Relaxed structures: SiO2

Biaxial strain was applied to SiO2 in the (100) plane. Positive strain is tensile. The atoms and the rest of the lattice relaxed, so that the only stress is the imposed one.

SiO2 (Ima2), +0.75% biaxial strain in the (100) plane, relaxed in PBEsol:
{"group": "Ima2", "cell": {"a": 9.813, "b": 8.634, "c": 5.161}, "sites": [["O", "4a", 0, 0, 0.557], ["O", "4b", 0.25, 0.6035, 0.0203], ["O", "8c", 0.0552, 0.7167, 0.7138], ["Si", "8c", 0.0906, 0.6515, 0.0003]]}

SiO2 (Ima2), +1.5% biaxial strain in the (100) plane, relaxed in PBEsol:
{"group": "Ima2", "cell": {"a": 9.736, "b": 8.699, "c": 5.2}, "sites": [["O", "4a", 0, 0, 0.0513], ["O", "4b", 0.25, 0.109, 0.0167], ["O", "8c", 0.0509, 0.2206, 0.7185], ["Si", "8c", 0.0885, 0.153, 0.0002]]}

SiO2 (Ima2), +2.25% biaxial strain in the (100) plane, relaxed in PBEsol:
{"group": "Ima2", "cell": {"a": 9.654, "b": 8.763, "c": 5.238}, "sites": [["O", "4a", 0, 0, 0.0443], ["O", "4b", 0.25, 0.1145, 0.0131], ["O", "8c", 0.0466, 0.2251, 0.7238], ["Si", "8c", 0.0864, 0.1546, 0.0002]]}

SiO2 (Ima2), +2.25% biaxial strain in the (100) plane, other dimensions held, relaxed in PBEsol:
{"group": "Ima2", "cell": {"a": 9.877, "b": 8.763, "c": 5.238}, "sites": [["O", "4a", 0, 0, 0.0331], ["O", "4b", 0.25, 0.1028, 0.0124], ["O", "8c", 0.0564, 0.2305, 0.7293], ["Si", "8c", 0.0913, 0.1511, 0.0007]]}
